Relaxed structures: Ti4PtNiAl6

Biaxial strain was applied to Ti4PtNiAl6 in the (001) plane. Positive strain is tensile. Indices refer to the conventional cell of the ordered crystal (Imm2). On the tetragonal axes of the simpler crystal in which Al and Ti aren't told apart, (001) is of the type {001}. The atoms and the rest of the lattice relaxed, so that the only stress is the imposed one.

Ti4PtNiAl6 (Imm2), relaxed in PBEsol:
{"group": "Imm2", "cell": {"a": 3.865, "b": 3.893, "c": 23.719}, "sites": [["Al", "2a", 0, 0, 0.3379], ["Al", "2a", 0, 0, 0.5012], ["Al", "2b", 0, 0.5, 0.2466], ["Al", "2b", 0, 0.5, 0.4212], ["Al", "2b", 0, 0.5, 0.5814], ["Al", "2b", 0, 0.5, 0.7472], ["Ni", "2a", 0, 0, 0.0006], ["Pt", "2a", 0, 0, 0.1663], ["Ti", "2a", 0, 0, 0.666], ["Ti", "2a", 0, 0, 0.8297], ["Ti", "2b", 0, 0.5, 0.0797], ["Ti", "2b", 0, 0.5, 0.922]]}

Ti4PtNiAl6 (Imm2), relaxed in r2SCAN+rVV10:
{"group": "Imm2", "cell": {"a": 3.879, "b": 3.899, "c": 23.741}, "sites": [["Al", "2a", 0, 0, 0.2467], ["Al", "2a", 0, 0, 0.4213], ["Al", "2a", 0, 0, 0.5811], ["Al", "2a", 0, 0, 0.7475], ["Al", "2b", 0, 0.5, 0.3378], ["Al", "2b", 0, 0.5, 0.5013], ["Ni", "2b", 0, 0.5, 0.0002], ["Pt", "2b", 0, 0.5, 0.1666], ["Ti", "2a", 0, 0, 0.0795], ["Ti", "2a", 0, 0, 0.9222], ["Ti", "2b", 0, 0.5, 0.6662], ["Ti", "2b", 0, 0.5, 0.8298]]}

Ti4PtNiAl6 (Imm2), relaxed in HSE06:
{"group": "Imm2", "cell": {"a": 3.873, "b": 3.913, "c": 23.782}, "sites": [["Al", "2a", 0, 0, 0.3383], ["Al", "2a", 0, 0, 0.5018], ["Al", "2b", 0, 0.5, 0.2464], ["Al", "2b", 0, 0.5, 0.4211], ["Al", "2b", 0, 0.5, 0.5818], ["Al", "2b", 0, 0.5, 0.7473], ["Ni", "2a", 0, 0, 0.9987], ["Pt", "2a", 0, 0, 0.1674], ["Ti", "2a", 0, 0, 0.6656], ["Ti", "2a", 0, 0, 0.8302], ["Ti", "2b", 0, 0.5, 0.08], ["Ti", "2b", 0, 0.5, 0.9214]]}

Ti4PtNiAl6 (Imm2), -0.5% biaxial strain in the (001) plane, relaxed in r2SCAN:
{"group": "Imm2", "cell": {"a": 3.867, "b": 3.887, "c": 23.889}, "sites": [["Al", "2a", 0, 0, 0.3378], ["Al", "2a", 0, 0, 0.5011], ["Al", "2b", 0, 0.5, 0.2469], ["Al", "2b", 0, 0.5, 0.4212], ["Al", "2b", 0, 0.5, 0.581], ["Al", "2b", 0, 0.5, 0.7477], ["Ni", "2a", 0, 0, 0.0003], ["Pt", "2a", 0, 0, 0.1668], ["Ti", "2a", 0, 0, 0.6662], ["Ti", "2a", 0, 0, 0.8297], ["Ti", "2b", 0, 0.5, 0.0795], ["Ti", "2b", 0, 0.5, 0.9219]]}

Ti4PtNiAl6 (Imm2), -0.5% biaxial strain in the (001) plane, relaxed in PBEsol:
{"group": "Imm2", "cell": {"a": 3.846, "b": 3.874, "c": 23.821}, "sites": [["Al", "2a", 0, 0, 0.2468], ["Al", "2a", 0, 0, 0.4212], ["Al", "2a", 0, 0, 0.5813], ["Al", "2a", 0, 0, 0.7474], ["Al", "2b", 0, 0.5, 0.3378], ["Al", "2b", 0, 0.5, 0.5011], ["Ni", "2b", 0, 0.5, 0.0008], ["Pt", "2b", 0, 0.5, 0.1665], ["Ti", "2a", 0, 0, 0.0797], ["Ti", "2a", 0, 0, 0.9218], ["Ti", "2b", 0, 0.5, 0.666], ["Ti", "2b", 0, 0.5, 0.8297]]}

Ti4PtNiAl6 (Imm2), -0.5% biaxial strain in the (001) plane, relaxed in r2SCAN+rVV10:
{"group": "Imm2", "cell": {"a": 3.86, "b": 3.878, "c": 23.843}, "sites": [["Al", "2a", 0, 0, 0.2469], ["Al", "2a", 0, 0, 0.4212], ["Al", "2a", 0, 0, 0.581], ["Al", "2a", 0, 0, 0.7477], ["Al", "2b", 0, 0.5, 0.3377], ["Al", "2b", 0, 0.5, 0.5012], ["Ni", "2b", 0, 0.5, 0.0004], ["Pt", "2b", 0, 0.5, 0.1667], ["Ti", "2a", 0, 0, 0.0795], ["Ti", "2a", 0, 0, 0.922], ["Ti", "2b", 0, 0.5, 0.6662], ["Ti", "2b", 0, 0.5, 0.8297]]}

Ti4PtNiAl6 (Imm2), -0.5% biaxial strain in the (001) plane, relaxed in HSE06:
{"group": "Imm2", "cell": {"a": 3.853, "b": 3.895, "c": 23.875}, "sites": [["Al", "2a", 0, 0, 0.2466], ["Al", "2a", 0, 0, 0.4211], ["Al", "2a", 0, 0, 0.5816], ["Al", "2a", 0, 0, 0.7475], ["Al", "2b", 0, 0.5, 0.3382], ["Al", "2b", 0, 0.5, 0.5016], ["Ni", "2b", 0, 0.5, 0.9989], ["Pt", "2b", 0, 0.5, 0.1675], ["Ti", "2a", 0, 0, 0.08], ["Ti", "2a", 0, 0, 0.9212], ["Ti", "2b", 0, 0.5, 0.6656], ["Ti", "2b", 0, 0.5, 0.8302]]}

Ti4PtNiAl6 (Imm2), +0.5% biaxial strain in the (001) plane, relaxed in r2SCAN:
{"group": "Imm2", "cell": {"a": 3.906, "b": 3.926, "c": 23.688}, "sites": [["Al", "2a", 0, 0, 0.3379], ["Al", "2a", 0, 0, 0.5014], ["Al", "2b", 0, 0.5, 0.2465], ["Al", "2b", 0, 0.5, 0.4213], ["Al", "2b", 0, 0.5, 0.5812], ["Al", "2b", 0, 0.5, 0.7474], ["Ni", "2a", 0, 0, 0.9999], ["Pt", "2a", 0, 0, 0.1665], ["Ti", "2a", 0, 0, 0.6662], ["Ti", "2a", 0, 0, 0.8298], ["Ti", "2b", 0, 0.5, 0.0795], ["Ti", "2b", 0, 0.5, 0.9223]]}

Ti4PtNiAl6 (Imm2), +0.5% biaxial strain in the (001) plane, relaxed in PBEsol:
{"group": "Imm2", "cell": {"a": 3.884, "b": 3.913, "c": 23.613}, "sites": [["Al", "2a", 0, 0, 0.3379], ["Al", "2a", 0, 0, 0.5014], ["Al", "2b", 0, 0.5, 0.2464], ["Al", "2b", 0, 0.5, 0.4213], ["Al", "2b", 0, 0.5, 0.5815], ["Al", "2b", 0, 0.5, 0.7471], ["Ni", "2a", 0, 0, 0.0004], ["Pt", "2a", 0, 0, 0.1661], ["Ti", "2a", 0, 0, 0.6661], ["Ti", "2a", 0, 0, 0.8298], ["Ti", "2b", 0, 0.5, 0.0797], ["Ti", "2b", 0, 0.5, 0.9223]]}

Ti4PtNiAl6 (Imm2), +0.5% biaxial strain in the (001) plane, relaxed in r2SCAN+rVV10:
{"group": "Imm2", "cell": {"a": 3.899, "b": 3.917, "c": 23.64}, "sites": [["Al", "2a", 0, 0, 0.2465], ["Al", "2a", 0, 0, 0.4213], ["Al", "2a", 0, 0, 0.5812], ["Al", "2a", 0, 0, 0.7474], ["Al", "2b", 0, 0.5, 0.3378], ["Al", "2b", 0, 0.5, 0.5014], ["Ni", "2b", 0, 0.5, 0.0001], ["Pt", "2b", 0, 0.5, 0.1664], ["Ti", "2a", 0, 0, 0.0795], ["Ti", "2a", 0, 0, 0.9224], ["Ti", "2b", 0, 0.5, 0.6662], ["Ti", "2b", 0, 0.5, 0.8298]]}

Ti4PtNiAl6 (Imm2), +0.5% biaxial strain in the (001) plane, relaxed in HSE06:
{"group": "Imm2", "cell": {"a": 3.892, "b": 3.934, "c": 23.678}, "sites": [["Al", "2a", 0, 0, 0.2462], ["Al", "2a", 0, 0, 0.4212], ["Al", "2a", 0, 0, 0.582], ["Al", "2a", 0, 0, 0.7472], ["Al", "2b", 0, 0.5, 0.3384], ["Al", "2b", 0, 0.5, 0.5019], ["Ni", "2b", 0, 0.5, 0.9984], ["Pt", "2b", 0, 0.5, 0.1672], ["Ti", "2a", 0, 0, 0.0799], ["Ti", "2a", 0, 0, 0.9216], ["Ti", "2b", 0, 0.5, 0.6656], ["Ti", "2b", 0, 0.5, 0.8303]]}

Ti4PtNiAl6 (Imm2), +1% biaxial strain in the (001) plane, relaxed in r2SCAN:
{"group": "Imm2", "cell": {"a": 3.926, "b": 3.945, "c": 23.584}, "sites": [["Al", "2a", 0, 0, 0.338], ["Al", "2a", 0, 0, 0.5015], ["Al", "2b", 0, 0.5, 0.2463], ["Al", "2b", 0, 0.5, 0.4214], ["Al", "2b", 0, 0.5, 0.5814], ["Al", "2b", 0, 0.5, 0.7473], ["Ni", "2a", 0, 0, 0.9997], ["Pt", "2a", 0, 0, 0.1663], ["Ti", "2a", 0, 0, 0.6662], ["Ti", "2a", 0, 0, 0.8299], ["Ti", "2b", 0, 0.5, 0.0795], ["Ti", "2b", 0, 0.5, 0.9225]]}

Ti4PtNiAl6 (Imm2), +1% biaxial strain in the (001) plane, relaxed in PBEsol:
{"group": "Imm2", "cell": {"a": 3.904, "b": 3.932, "c": 23.505}, "sites": [["Al", "2a", 0, 0, 0.338], ["Al", "2a", 0, 0, 0.5015], ["Al", "2b", 0, 0.5, 0.2462], ["Al", "2b", 0, 0.5, 0.4214], ["Al", "2b", 0, 0.5, 0.5816], ["Al", "2b", 0, 0.5, 0.7469], ["Ni", "2a", 0, 0, 0.0002], ["Pt", "2a", 0, 0, 0.1659], ["Ti", "2a", 0, 0, 0.666], ["Ti", "2a", 0, 0, 0.8299], ["Ti", "2b", 0, 0.5, 0.0797], ["Ti", "2b", 0, 0.5, 0.9225]]}

Ti4PtNiAl6 (Imm2), +1% biaxial strain in the (001) plane, relaxed in r2SCAN+rVV10:
{"group": "Imm2", "cell": {"a": 3.918, "b": 3.937, "c": 23.535}, "sites": [["Al", "2a", 0, 0, 0.3379], ["Al", "2a", 0, 0, 0.5016], ["Al", "2b", 0, 0.5, 0.2463], ["Al", "2b", 0, 0.5, 0.4214], ["Al", "2b", 0, 0.5, 0.5813], ["Al", "2b", 0, 0.5, 0.7473], ["Ni", "2a", 0, 0, 0.9998], ["Pt", "2a", 0, 0, 0.1662], ["Ti", "2a", 0, 0, 0.6662], ["Ti", "2a", 0, 0, 0.8299], ["Ti", "2b", 0, 0.5, 0.0795], ["Ti", "2b", 0, 0.5, 0.9226]]}

Ti4PtNiAl6 (Imm2), +1% biaxial strain in the (001) plane, relaxed in HSE06:
{"group": "Imm2", "cell": {"a": 3.911, "b": 3.954, "c": 23.574}, "sites": [["Al", "2a", 0, 0, 0.3385], ["Al", "2a", 0, 0, 0.502], ["Al", "2b", 0, 0.5, 0.246], ["Al", "2b", 0, 0.5, 0.4213], ["Al", "2b", 0, 0.5, 0.5821], ["Al", "2b", 0, 0.5, 0.747], ["Ni", "2a", 0, 0, 0.998], ["Pt", "2a", 0, 0, 0.1671], ["Ti", "2a", 0, 0, 0.6656], ["Ti", "2a", 0, 0, 0.8304], ["Ti", "2b", 0, 0.5, 0.08], ["Ti", "2b", 0, 0.5, 0.9219]]}

Ti4PtNiAl6 (Imm2), +1% biaxial strain in the (001) plane, other dimensions held, relaxed in r2SCAN:
{"group": "Imm2", "cell": {"a": 3.926, "b": 3.945, "c": 23.787}, "sites": [["Al", "2a", 0, 0, 0.2463], ["Al", "2a", 0, 0, 0.4213], ["Al", "2a", 0, 0, 0.5814], ["Al", "2a", 0, 0, 0.7472], ["Al", "2b", 0, 0.5, 0.338], ["Al", "2b", 0, 0.5, 0.5015], ["Ni", "2b", 0, 0.5, 0.9999], ["Pt", "2b", 0, 0.5, 0.1664], ["Ti", "2a", 0, 0, 0.0795], ["Ti", "2a", 0, 0, 0.9224], ["Ti", "2b", 0, 0.5, 0.6662], ["Ti", "2b", 0, 0.5, 0.8297]]}

Ti4PtNiAl6 (Imm2), +1% biaxial strain in the (001) plane, other dimensions held, relaxed in PBEsol:
{"group": "Imm2", "cell": {"a": 3.904, "b": 3.932, "c": 23.719}, "sites": [["Al", "2a", 0, 0, 0.3381], ["Al", "2a", 0, 0, 0.5015], ["Al", "2b", 0, 0.5, 0.2462], ["Al", "2b", 0, 0.5, 0.4214], ["Al", "2b", 0, 0.5, 0.5817], ["Al", "2b", 0, 0.5, 0.7469], ["Ni", "2a", 0, 0, 0.0005], ["Pt", "2a", 0, 0, 0.1661], ["Ti", "2a", 0, 0, 0.666], ["Ti", "2a", 0, 0, 0.8297], ["Ti", "2b", 0, 0.5, 0.0798], ["Ti", "2b", 0, 0.5, 0.9224]]}

Ti4PtNiAl6 (Imm2), +1% biaxial strain in the (001) plane, other dimensions held, relaxed in r2SCAN+rVV10:
{"group": "Imm2", "cell": {"a": 3.918, "b": 3.937, "c": 23.743}, "sites": [["Al", "2a", 0, 0, 0.2463], ["Al", "2a", 0, 0, 0.4214], ["Al", "2a", 0, 0, 0.5814], ["Al", "2a", 0, 0, 0.7472], ["Al", "2b", 0, 0.5, 0.338], ["Al", "2b", 0, 0.5, 0.5015], ["Ni", "2b", 0, 0.5, 0.0001], ["Pt", "2b", 0, 0.5, 0.1663], ["Ti", "2a", 0, 0, 0.0795], ["Ti", "2a", 0, 0, 0.9225], ["Ti", "2b", 0, 0.5, 0.6662], ["Ti", "2b", 0, 0.5, 0.8298]]}

Ti4PtNiAl6 (Imm2), +1% biaxial strain in the (001) plane, other dimensions held, relaxed in HSE06:
{"group": "Imm2", "cell": {"a": 3.911, "b": 3.954, "c": 23.777}, "sites": [["Al", "2a", 0, 0, 0.246], ["Al", "2a", 0, 0, 0.4213], ["Al", "2a", 0, 0, 0.5822], ["Al", "2a", 0, 0, 0.7469], ["Al", "2b", 0, 0.5, 0.3385], ["Al", "2b", 0, 0.5, 0.502], ["Ni", "2b", 0, 0.5, 0.9982], ["Pt", "2b", 0, 0.5, 0.1672], ["Ti", "2a", 0, 0, 0.08], ["Ti", "2a", 0, 0, 0.9217], ["Ti", "2b", 0, 0.5, 0.6656], ["Ti", "2b", 0, 0.5, 0.8303]]}
